Relaxed structures: Pd3Al

In Pd3Al, every Pd atom was replaced by Cu, Zn or Pt. Each began in the structure of Pd3Al, and the atoms and the lattice relaxed within its symmetry.

Pd3Al (I4/mcm), relaxed in LDA+SOC (our DFT code):
{"group": "I4/mcm", "cell": {"a": 5.292, "c": 7.947}, "sites": [["Al", "4b", 0, 0.5, 0.25], ["Pd", "4a", 0, 0, 0.25], ["Pd", "8h", 0.2002, 0.2998, 0.5]]}

Pd3Al (I4/mcm), relaxed in BEEF-vdW (VASP):
{"group": "I4/mcm", "cell": {"a": 5.45, "c": 8.22}, "sites": [["Al", "4b", 0, 0.5, 0.25], ["Pd", "4a", 0, 0, 0.25], ["Pd", "8h", 0.1961, 0.3039, 0.5]]}

Pd3Al (I4/mcm), relaxed in r2SCAN+SOC (our DFT code):
{"group": "I4/mcm", "cell": {"a": 5.367, "c": 8.082}, "sites": [["Al", "4b", 0, 0.5, 0.25], ["Pd", "4a", 0, 0, 0.25], ["Pd", "8h", 0.1973, 0.3027, 0.5]]}

Pd3Al (I4/mcm), relaxed in HSEsol+SOC (our DFT code):
{"group": "I4/mcm", "cell": {"a": 5.319, "c": 8.006}, "sites": [["Al", "4b", 0, 0.5, 0.25], ["Pd", "4a", 0, 0, 0.25], ["Pd", "8h", 0.1967, 0.3033, 0.5]]}

Pd3Al (I4/mcm), relaxed in WC (SIESTA):
{"group": "I4/mcm", "cell": {"a": 5.367, "c": 8.039}, "sites": [["Al", "4b", 0, 0.5, 0.25], ["Pd", "4a", 0, 0, 0.25], ["Pd", "8h", 0.2032, 0.2968, 0.5]]}

Cu3Al (Pm-3m), relaxed in LDA+SOC (our DFT code):
{"group": "Pm-3m", "cell": {"a": 3.589}, "sites": [["Al", "1b", 0.5, 0.5, 0.5], ["Cu", "3d", 0, 0, 0.5]]}

Cu3Al (Pm-3m), relaxed in BEEF-vdW (VASP):
{"group": "Pm-3m", "cell": {"a": 3.71}, "sites": [["Al", "1b", 0.5, 0.5, 0.5], ["Cu", "3d", 0, 0, 0.5]]}

Cu3Al (Pm-3m), relaxed in r2SCAN+SOC (our DFT code):
{"group": "Pm-3m", "cell": {"a": 3.642}, "sites": [["Al", "1b", 0.5, 0.5, 0.5], ["Cu", "3d", 0, 0, 0.5]]}

Cu3Al (Pm-3m), relaxed in HSEsol+SOC (our DFT code):
{"group": "Pm-3m", "cell": {"a": 3.641}, "sites": [["Al", "1b", 0.5, 0.5, 0.5], ["Cu", "3d", 0, 0, 0.5]]}

Cu3Al (Pm-3m), relaxed in WC (SIESTA):
{"group": "Pm-3m", "cell": {"a": 3.631}, "sites": [["Al", "1b", 0.5, 0.5, 0.5], ["Cu", "3d", 0, 0, 0.5]]}

Zn3Al (Pm-3m), relaxed in LDA+SOC (our DFT code):
{"group": "Pm-3m", "cell": {"a": 3.841}, "sites": [["Al", "1b", 0.5, 0.5, 0.5], ["Zn", "3d", 0, 0, 0.5]]}

Zn3Al (Pm-3m), relaxed in BEEF-vdW (VASP):
{"group": "Pm-3m", "cell": {"a": 3.995}, "sites": [["Al", "1b", 0.5, 0.5, 0.5], ["Zn", "3d", 0, 0, 0.5]]}

Zn3Al (Pm-3m), relaxed in r2SCAN+SOC (our DFT code):
{"group": "Pm-3m", "cell": {"a": 3.902}, "sites": [["Al", "1b", 0.5, 0.5, 0.5], ["Zn", "3d", 0, 0, 0.5]]}

Zn3Al (Pm-3m), relaxed in HSEsol+SOC (our DFT code):
{"group": "Pm-3m", "cell": {"a": 3.92}, "sites": [["Al", "1b", 0.5, 0.5, 0.5], ["Zn", "3d", 0, 0, 0.5]]}

Zn3Al (Pm-3m), relaxed in WC (SIESTA):
{"group": "Pm-3m", "cell": {"a": 3.847}, "sites": [["Al", "1b", 0.5, 0.5, 0.5], ["Zn", "3d", 0, 0, 0.5]]}

Pt3Al (I4/mcm), relaxed in LDA+SOC (our DFT code):
{"group": "I4/mcm", "cell": {"a": 5.423, "c": 7.754}, "sites": [["Al", "4b", 0, 0.5, 0.25], ["Pt", "4a", 0, 0, 0.25], ["Pt", "8h", 0.2207, 0.2793, 0.5]]}

Pt3Al (I4/mcm), relaxed in BEEF-vdW (VASP):
{"group": "I4/mcm", "cell": {"a": 5.528, "c": 8.024}, "sites": [["Al", "4b", 0, 0.5, 0.25], ["Pt", "4a", 0, 0, 0.25], ["Pt", "8h", 0.2044, 0.2956, 0.5]]}

Pt3Al (I4/mcm), relaxed in HSEsol+SOC (our DFT code):
{"group": "I4/mcm", "cell": {"a": 5.436, "c": 7.733}, "sites": [["Al", "4b", 0, 0.5, 0.25], ["Pt", "4a", 0, 0, 0.25], ["Pt", "8h", 0.226, 0.274, 0.5]]}

Pt3Al (I4/mcm), relaxed in WC (SIESTA):
{"group": "I4/mcm", "cell": {"a": 5.475, "c": 7.854}, "sites": [["Al", "4b", 0, 0.5, 0.25], ["Pt", "4a", 0, 0, 0.25], ["Pt", "8h", 0.2204, 0.2796, 0.5]]}
